Relaxed structures: AlBN2

In AlBN2, every Al atom was replaced by Sc or In. Each began in the structure of AlBN2, and the atoms and the lattice relaxed within its symmetry.

InBN2 (P-6m2), unstable to distortion according to a learned potential, relaxed in rev-vdW-DF2 (VASP):
{"group": "P-6m2", "cell": {"a": 3.243, "c": 6.693}, "sites": [["B", "1a", 0, 0, 0], ["In", "1b", 0, 0, 0.5], ["N", "1d", "1/3", "2/3", 0.5], ["N", "1e", "2/3", "1/3", 0]]}
